Crystal record: Ti3STe5 (P3m1)

Ti3STe5 was modelled from Hf3STe5 (P3m1; itself made from HfTe2 by substitution) by replacing Hf by Ti.

We optimised the atoms and lattice with plane-wave rev-vdW-DF2 in VASP, keeping the symmetry. We then ran the hybrid HSE06+D3(BJ) (VASP) on the result. For comparison we relaxed it with r2SCAN+D3(BJ) (VASP).

Computing times, on virtual CPUs of a shared AMD EPYC server
Method | k-points | One run
rev-vdW-DF2 (VASP) | 10×10×2 | 3.6 min on 8 CPUs
v2-sregTM (VASP) | 10×10×2 | 13 min on 1 CPU
r2SCAN+D3(BJ) (VASP) | 10×10×2 | 3.9 min on 6 CPUs
HSE06+D3(BJ) (VASP) | 10×10×2 | 20 min on 16 CPUs
One run is the wall time to compute the 9-atom cell from scratch, at fixed geometry with those k-points, plus any analysis of its bands, orbitals and charges, which differs between methods. HSE06+D3(BJ) (VASP) takes its exact exchange from every second k-point along each axis.

The formation energy's elemental references include the S8 molecule. HSE06+D3(BJ) tends to make a metal's bands too wide and its moments too large, so a GGA is often nearer to measurement. The density of states is a broadened average over interpolated bands, and can be 20% or more from the value at the Fermi level itself.

data_Ti3STe5
_symmetry_space_group_name_H-M 'P3m1'
_symmetry_Int_Tables_number 156
_cell_length_a 3.682
_cell_length_b 3.682
_cell_length_c 19.434
_cell_angle_alpha 90
_cell_angle_beta 90
_cell_angle_gamma 120
loop_
_atom_site_label
_atom_site_fract_x
_atom_site_fract_y
_atom_site_fract_z
S1 0.3333 0.6667 0.079
Te1 0.6667 0.3333 0.235
Te2 0.3333 0.6667 0.4158
Te3 0.6667 0.3333 0.5771
Te4 0.3333 0.6667 0.7579
Te5 0.6667 0.3333 0.9234
Ti1 0 0 0.0184
Ti2 0 0 0.3257
Ti3 0 0 0.6676

Property | Method and value
Formation energy (eV/atom) | rev-vdW-DF2 gives −0.840, r2SCAN+D3(BJ) gives −0.948
Volume per atom (Å³) | rev-vdW-DF2 gives 25.35, r2SCAN+D3(BJ) gives 25.84
Density of states at E_F (states/eV per atom) | rev-vdW-DF2 gives 0.51, HSE06+D3(BJ) gives 0.23, r2SCAN+D3(BJ) gives 0.40

It has no band gap in rev-vdW-DF2, and the states at the Fermi level are mainly Ti d. It has none in HSE06+D3(BJ) either.